Relaxed structures: Gd3AlC

Biaxial strain was applied to Gd3AlC in the (001) plane. Positive strain is tensile. The atoms and the rest of the lattice relaxed, so that the only stress is the imposed one.

Gd3AlC (Pm-3m), spin-polarized, relaxed in PBEsol+U (VASP):
{"group": "Pm-3m", "cell": {"a": 4.9}, "sites": [["Al", "1a", 0, 0, 0], ["C", "1b", 0.5, 0.5, 0.5], ["Gd", "3c", 0, 0.5, 0.5]]}

Gd3AlC (Pm-3m), -1.2% biaxial strain in the (001) plane, spin-polarized, relaxed in PBEsol (our DFT code):
{"group": "P4/mmm", "cell": {"a": 4.814, "c": 4.901}, "sites": [["Al", "1a", 0, 0, 0], ["C", "1d", 0.5, 0.5, 0.5], ["Gd", "1c", 0.5, 0.5, 0], ["Gd", "2e", 0, 0.5, 0.5]]}

Gd3AlC (Pm-3m), -1.2% biaxial strain in the (001) plane, spin-polarized, relaxed in PBEsol+U (VASP):
{"group": "P4/mmm", "cell": {"a": 4.841, "c": 4.927}, "sites": [["Al", "1a", 0, 0, 0], ["C", "1d", 0.5, 0.5, 0.5], ["Gd", "1c", 0.5, 0.5, 0], ["Gd", "2e", 0, 0.5, 0.5]]}

Gd3AlC (Pm-3m), -1.2% biaxial strain in the (001) plane, spin-polarized, relaxed in r2SCAN (our DFT code):
{"group": "P4/mmm", "cell": {"a": 4.88, "c": 4.965}, "sites": [["Al", "1a", 0, 0, 0], ["C", "1d", 0.5, 0.5, 0.5], ["Gd", "1c", 0.5, 0.5, 0], ["Gd", "2e", 0, 0.5, 0.5]]}

Gd3AlC (Pm-3m), -1.2% biaxial strain in the (001) plane, spin-polarized, relaxed in HSE06 (our DFT code):
{"group": "P4/mmm", "cell": {"a": 4.897, "c": 4.979}, "sites": [["Al", "1a", 0, 0, 0], ["C", "1d", 0.5, 0.5, 0.5], ["Gd", "1c", 0.5, 0.5, 0], ["Gd", "2e", 0, 0.5, 0.5]]}

Gd3AlC (Pm-3m), -1.2% biaxial strain in the (001) plane, spin-polarized, relaxed in HSEsol (our DFT code):
{"group": "P4/mmm", "cell": {"a": 4.856, "c": 4.938}, "sites": [["Al", "1a", 0, 0, 0], ["C", "1d", 0.5, 0.5, 0.5], ["Gd", "1c", 0.5, 0.5, 0], ["Gd", "2e", 0, 0.5, 0.5]]}

Gd3AlC (Pm-3m), -2.4% biaxial strain in the (001) plane, spin-polarized, relaxed in PBEsol (our DFT code):
{"group": "P4/mmm", "cell": {"a": 4.756, "c": 4.929}, "sites": [["Al", "1a", 0, 0, 0], ["C", "1d", 0.5, 0.5, 0.5], ["Gd", "1c", 0.5, 0.5, 0], ["Gd", "2e", 0, 0.5, 0.5]]}

Gd3AlC (Pm-3m), -2.4% biaxial strain in the (001) plane, spin-polarized, relaxed in PBEsol+U (VASP):
{"group": "P4/mmm", "cell": {"a": 4.782, "c": 4.953}, "sites": [["Al", "1a", 0, 0, 0], ["C", "1d", 0.5, 0.5, 0.5], ["Gd", "1c", 0.5, 0.5, 0], ["Gd", "2e", 0, 0.5, 0.5]]}

Gd3AlC (Pm-3m), -2.4% biaxial strain in the (001) plane, spin-polarized, relaxed in r2SCAN (our DFT code):
{"group": "P4/mmm", "cell": {"a": 4.821, "c": 4.991}, "sites": [["Al", "1a", 0, 0, 0], ["C", "1d", 0.5, 0.5, 0.5], ["Gd", "1c", 0.5, 0.5, 0], ["Gd", "2e", 0, 0.5, 0.5]]}

Gd3AlC (Pm-3m), -2.4% biaxial strain in the (001) plane, spin-polarized, relaxed in HSE06 (our DFT code):
{"group": "P4/mmm", "cell": {"a": 4.837, "c": 5.003}, "sites": [["Al", "1a", 0, 0, 0], ["C", "1d", 0.5, 0.5, 0.5], ["Gd", "1c", 0.5, 0.5, 0], ["Gd", "2e", 0, 0.5, 0.5]]}

Gd3AlC (Pm-3m), -2.4% biaxial strain in the (001) plane, spin-polarized, relaxed in HSEsol (our DFT code):
{"group": "P4/mmm", "cell": {"a": 4.797, "c": 4.962}, "sites": [["Al", "1a", 0, 0, 0], ["C", "1d", 0.5, 0.5, 0.5], ["Gd", "1c", 0.5, 0.5, 0], ["Gd", "2e", 0, 0.5, 0.5]]}

Gd3AlC (Pm-3m), -3.6% biaxial strain in the (001) plane, spin-polarized, relaxed in PBEsol (our DFT code):
{"group": "P4/mmm", "cell": {"a": 4.697, "c": 4.956}, "sites": [["Al", "1a", 0, 0, 0], ["C", "1d", 0.5, 0.5, 0.5], ["Gd", "1c", 0.5, 0.5, 0], ["Gd", "2e", 0, 0.5, 0.5]]}

Gd3AlC (Pm-3m), -3.6% biaxial strain in the (001) plane, spin-polarized, relaxed in PBEsol+U (VASP):
{"group": "P4/mmm", "cell": {"a": 4.724, "c": 4.979}, "sites": [["Al", "1a", 0, 0, 0], ["C", "1d", 0.5, 0.5, 0.5], ["Gd", "1c", 0.5, 0.5, 0], ["Gd", "2e", 0, 0.5, 0.5]]}

Gd3AlC (Pm-3m), -3.6% biaxial strain in the (001) plane, spin-polarized, relaxed in r2SCAN (our DFT code):
{"group": "P4/mmm", "cell": {"a": 4.761, "c": 5.018}, "sites": [["Al", "1a", 0, 0, 0], ["C", "1d", 0.5, 0.5, 0.5], ["Gd", "1c", 0.5, 0.5, 0], ["Gd", "2e", 0, 0.5, 0.5]]}

Gd3AlC (Pm-3m), -3.6% biaxial strain in the (001) plane, spin-polarized, relaxed in HSE06 (our DFT code):
{"group": "P4/mmm", "cell": {"a": 4.778, "c": 5.028}, "sites": [["Al", "1a", 0, 0, 0], ["C", "1d", 0.5, 0.5, 0.5], ["Gd", "1c", 0.5, 0.5, 0], ["Gd", "2e", 0, 0.5, 0.5]]}

Gd3AlC (Pm-3m), -3.6% biaxial strain in the (001) plane, spin-polarized, relaxed in HSEsol (our DFT code):
{"group": "P4/mmm", "cell": {"a": 4.738, "c": 4.986}, "sites": [["Al", "1a", 0, 0, 0], ["C", "1d", 0.5, 0.5, 0.5], ["Gd", "1c", 0.5, 0.5, 0], ["Gd", "2e", 0, 0.5, 0.5]]}

Gd3AlC (Pm-3m), -3.6% biaxial strain in the (001) plane, other dimensions held, spin-polarized, relaxed in PBEsol (our DFT code):
{"group": "P4/mmm", "cell": {"a": 4.697, "c": 4.873}, "sites": [["Al", "1a", 0, 0, 0], ["C", "1d", 0.5, 0.5, 0.5], ["Gd", "1c", 0.5, 0.5, 0], ["Gd", "2e", 0, 0.5, 0.5]]}

Gd3AlC (Pm-3m), -3.6% biaxial strain in the (001) plane, other dimensions held, spin-polarized, relaxed in PBEsol+U (VASP):
{"group": "P4/mmm", "cell": {"a": 4.724, "c": 4.9}, "sites": [["Al", "1a", 0, 0, 0], ["C", "1d", 0.5, 0.5, 0.5], ["Gd", "1c", 0.5, 0.5, 0], ["Gd", "2e", 0, 0.5, 0.5]]}

Gd3AlC (Pm-3m), -3.6% biaxial strain in the (001) plane, other dimensions held, spin-polarized, relaxed in r2SCAN (our DFT code):
{"group": "P4/mmm", "cell": {"a": 4.761, "c": 4.939}, "sites": [["Al", "1a", 0, 0, 0], ["C", "1d", 0.5, 0.5, 0.5], ["Gd", "1c", 0.5, 0.5, 0], ["Gd", "2e", 0, 0.5, 0.5]]}

Gd3AlC (Pm-3m), -3.6% biaxial strain in the (001) plane, other dimensions held, spin-polarized, relaxed in HSE06 (our DFT code):
{"group": "P4/mmm", "cell": {"a": 4.778, "c": 4.956}, "sites": [["Al", "1a", 0, 0, 0], ["C", "1d", 0.5, 0.5, 0.5], ["Gd", "1c", 0.5, 0.5, 0], ["Gd", "2e", 0, 0.5, 0.5]]}

Gd3AlC (Pm-3m), -3.6% biaxial strain in the (001) plane, other dimensions held, spin-polarized, relaxed in HSEsol (our DFT code):
{"group": "P4/mmm", "cell": {"a": 4.738, "c": 4.915}, "sites": [["Al", "1a", 0, 0, 0], ["C", "1d", 0.5, 0.5, 0.5], ["Gd", "1c", 0.5, 0.5, 0], ["Gd", "2e", 0, 0.5, 0.5]]}
